Relaxed structures: PtPd3P

Biaxial strain was applied to PtPd3P in the (001) plane. Positive strain is tensile. Indices refer to the conventional cell of the ordered crystal (C2/m). The atoms and the rest of the lattice relaxed, so that the only stress is the imposed one.

PtPd3P (C2/m), relaxed in PBEsol (GPAW):
{"group": "C2/m", "cell": {"a": 7.792, "b": 7.796, "c": 5.263, "beta": 111.8}, "sites": [["P", "4i", 0.2498, 0.5, 0.0064], ["Pd", "4i", 0.0726, 0, 0.2859], ["Pd", "8j", 0.1796, 0.2503, 0.7163], ["Pt", "4i", 0.07, 0.5, 0.2883]]}

PtPd3P (C2/m), relaxed in optB86b-vdW (VASP):
{"group": "C2/m", "cell": {"a": 7.834, "b": 7.857, "c": 5.303, "beta": 111.77}, "sites": [["P", "4i", 0.2496, 0.5, 0.007], ["Pd", "4i", 0.0729, 0, 0.2859], ["Pd", "8j", 0.1797, 0.25, 0.7166], ["Pt", "4i", 0.0697, 0.5, 0.2882]]}

PtPd3P (C2/m), relaxed in mBEEF (VASP):
{"group": "C2/m", "cell": {"a": 7.7, "b": 7.815, "c": 5.266, "beta": 111.43}, "sites": [["P", "4i", 0.2496, 0.5, 0.0099], ["Pd", "4i", 0.0741, 0, 0.2835], ["Pd", "8j", 0.1808, 0.2491, 0.7203], ["Pt", "4i", 0.0664, 0.5, 0.2858]]}

PtPd3P (C2/m), -1% biaxial strain in the (001) plane, relaxed in r2SCAN (VASP):
{"group": "C2/m", "cell": {"a": 7.728, "b": 7.79, "c": 5.339, "beta": 111.27}, "sites": [["P", "4i", 0.2489, 0.5, 0.0075], ["Pd", "4i", 0.0728, 0, 0.2839], ["Pd", "8j", 0.1805, 0.2495, 0.719], ["Pt", "4i", 0.0684, 0.5, 0.2864]]}

PtPd3P (C2/m), -1% biaxial strain in the (001) plane, relaxed in PBEsol (GPAW):
{"group": "C2/m", "cell": {"a": 7.713, "b": 7.719, "c": 5.297, "beta": 111.41}, "sites": [["P", "4i", 0.2496, 0.5, 0.0055], ["Pd", "4i", 0.072, 0, 0.2858], ["Pd", "8j", 0.1797, 0.2506, 0.7167], ["Pt", "4i", 0.0706, 0.5, 0.2884]]}

PtPd3P (C2/m), -1% biaxial strain in the (001) plane, relaxed in mBEEF (VASP):
{"group": "C2/m", "cell": {"a": 7.624, "b": 7.737, "c": 5.295, "beta": 111.07}, "sites": [["P", "4i", 0.2494, 0.5, 0.0083], ["Pd", "4i", 0.0734, 0, 0.2834], ["Pd", "8j", 0.181, 0.2493, 0.7208], ["Pt", "4i", 0.0673, 0.5, 0.2862]]}

PtPd3P (C2/m), +1% biaxial strain in the (001) plane, relaxed in r2SCAN (VASP):
{"group": "C2/m", "cell": {"a": 7.884, "b": 7.947, "c": 5.277, "beta": 112.03}, "sites": [["P", "4i", 0.2492, 0.5, 0.0103], ["Pd", "4i", 0.0744, 0, 0.2844], ["Pd", "8j", 0.1802, 0.2487, 0.7177], ["Pt", "4i", 0.0667, 0.5, 0.2862]]}

PtPd3P (C2/m), +1% biaxial strain in the (001) plane, relaxed in PBEsol (GPAW):
{"group": "C2/m", "cell": {"a": 7.869, "b": 7.875, "c": 5.231, "beta": 112.18}, "sites": [["P", "4i", 0.2499, 0.5, 0.0074], ["Pd", "4i", 0.0727, 0, 0.2863], ["Pd", "8j", 0.1795, 0.2506, 0.7157], ["Pt", "4i", 0.0699, 0.5, 0.2884]]}

PtPd3P (C2/m), +1% biaxial strain in the (001) plane, relaxed in mBEEF (VASP):
{"group": "C2/m", "cell": {"a": 7.778, "b": 7.893, "c": 5.237, "beta": 111.79}, "sites": [["P", "4i", 0.25, 0, 0.9882], ["Pd", "4i", 0.076, 0, 0.2837], ["Pd", "8j", 0.1805, 0.248, 0.7195], ["Pt", "4i", 0.0647, 0.5, 0.2854]]}

PtPd3P (C2/m), +2% biaxial strain in the (001) plane, relaxed in r2SCAN (VASP) (doubtful):
{"group": "C2/m", "cell": {"a": 7.963, "b": 8.026, "c": 5.25, "beta": 112.39}, "sites": [["P", "4i", 0.2494, 0.5, 0.0125], ["Pd", "4i", 0.0767, 0, 0.2846], ["Pd", "8j", 0.1798, 0.2471, 0.7166], ["Pt", "4i", 0.0646, 0.5, 0.2861]]}

PtPd3P (C2/m), +2% biaxial strain in the (001) plane, relaxed in PBEsol (GPAW):
{"group": "C2/m", "cell": {"a": 7.947, "b": 7.953, "c": 5.202, "beta": 112.58}, "sites": [["P", "4i", 0.25, 0, 0.9914], ["Pd", "4i", 0.0733, 0, 0.2868], ["Pd", "8j", 0.1793, 0.2505, 0.715], ["Pt", "4i", 0.0694, 0.5, 0.2886]]}

PtPd3P (C2/m), +2% biaxial strain in the (001) plane, relaxed in optB86b-vdW (VASP):
{"group": "C2/m", "cell": {"a": 7.991, "b": 8.014, "c": 5.244, "beta": 112.56}, "sites": [["P", "4i", 0.2498, 0.5, 0.0095], ["Pd", "4i", 0.0736, 0, 0.2866], ["Pd", "8j", 0.1796, 0.2501, 0.7152], ["Pt", "4i", 0.0688, 0.5, 0.2884]]}

PtPd3P (C2/m), +2% biaxial strain in the (001) plane, relaxed in mBEEF (VASP):
{"group": "C2/m", "cell": {"a": 7.855, "b": 7.971, "c": 5.212, "beta": 112.12}, "sites": [["P", "4i", 0.2496, 0, 0.9855], ["Pd", "4i", 0.0803, 0, 0.2835], ["Pd", "8j", 0.1798, 0.2448, 0.7185], ["Pt", "4i", 0.0611, 0.5, 0.2848]]}

PtPd3P (C2/m), +2% biaxial strain in the (001) plane, other dimensions held, relaxed in r2SCAN (VASP):
{"group": "C2/m", "cell": {"a": 7.963, "b": 8.026, "c": 5.322, "beta": 112.04}, "sites": [["P", "4i", 0.2489, 0.5, 0.0127], ["Pd", "4i", 0.0801, 0, 0.2826], ["Pd", "8j", 0.1797, 0.2438, 0.7177], ["Pt", "4i", 0.0612, 0.5, 0.2844]]}

PtPd3P (C2/m), +2% biaxial strain in the (001) plane, other dimensions held, relaxed in PBEsol (GPAW):
{"group": "C2/m", "cell": {"a": 7.947, "b": 7.953, "c": 5.277, "beta": 112.18}, "sites": [["P", "4i", 0.2494, 0.5, 0.0085], ["Pd", "4i", 0.0732, 0, 0.2855], ["Pd", "8j", 0.1796, 0.2502, 0.7163], ["Pt", "4i", 0.0689, 0.5, 0.2878]]}

PtPd3P (C2/m), +2% biaxial strain in the (001) plane, other dimensions held, relaxed in mBEEF (VASP):
{"group": "C2/m", "cell": {"a": 7.855, "b": 7.971, "c": 5.28, "beta": 111.83}, "sites": [["P", "4i", 0.2499, 0.5, 0.0148], ["Pd", "4i", 0.0838, 0, 0.2811], ["Pd", "8j", 0.1796, 0.2414, 0.7194], ["Pt", "4i", 0.0578, 0.5, 0.2831]]}
